Relaxed structures: IrO2

One point defect at a time was put into IrO2: O vacancy; Ir vacancy; O interstitial. The perfect cell has 24 atoms. Its lattice was held, and the atoms relaxed.

A neutral O vacancy in IrO2 (P42/mnm), 24-atom cell, relaxed in PBE (VASP):
{"group": "Imm2", "cell": {"a": 6.421, "b": 12.757, "c": 6.421}, "sites": [["Ir", "2a", 0, 0, 0.0326], ["Ir", "2b", 0, 0.5, 0.9969], ["Ir", "4d", 0, 0.1188, 0.4924], ["Ir", "4d", 0, 0.2499, 0.9982], ["Ir", "4d", 0, 0.3741, 0.4991], ["O", "2a", 0, 0, 0.6854], ["O", "2b", 0, 0.5, 0.308], ["O", "2b", 0, 0.5, 0.6897], ["O", "4d", 0, 0.2487, 0.3065], ["O", "4d", 0, 0.2492, 0.689], ["O", "8e", 0.1913, 0.1246, 0.0087], ["O", "8e", 0.1925, 0.3766, 0.9934]]}

A neutral Ir vacancy in IrO2 (P42/mnm), 24-atom cell, relaxed in PBE (VASP):
{"group": "Immm", "cell": {"a": 6.421, "b": 6.421, "c": 12.757}, "sites": [["Ir", "2b", 0, 0.5, 0.5], ["Ir", "4i", 0, 0, 0.1276], ["Ir", "4i", 0, 0, 0.3806], ["Ir", "4j", 0, 0.5, 0.2462], ["O", "4e", 0.1898, 0, 0], ["O", "4f", 0.1872, 0, 0.5], ["O", "8l", 0, 0.2957, 0.1338], ["O", "8l", 0, 0.3083, 0.3744], ["O", "8m", 0.1904, 0, 0.2528]]}

A neutral O interstitial in IrO2 (P42/mnm), 24-atom cell, relaxed in PBE (VASP):
25
Lattice="0 6.4212 0 0 0 -6.4212 -6.3787 -3.2106 3.2106" pbc="T T T"
Ir -0.003 6.375 -6.383
O -3.189 0 -4.422
O -0.042 0.01 -4.401
O -4.81 -1.99 -3.37
O -1.569 1.99 -3.37
Ir -3.189 3.211 -3.38
Ir -4.755 -0.009 -3.183
Ir -1.623 0.009 -3.183
O -4.762 1.967 -3.234
O -1.617 4.454 -3.234
O -3.189 0 -1.942
O -6.313 0.089 -1.907
O -0.065 6.332 -1.907
O -2.741 2.648 -1.334
O -3.638 3.773 -1.334
Ir -6.375 0.046 0.038
Ir -3.189 0 0.037
O -4.784 1.273 0.046
Ir -1.489 3.148 0.045
Ir -4.89 3.273 0.045
O -1.595 5.148 0.046
O -4.835 -1.17 0.101
O -1.544 1.17 0.101
O -3.189 3.211 1.135
O -6.337 -0.01 2.02
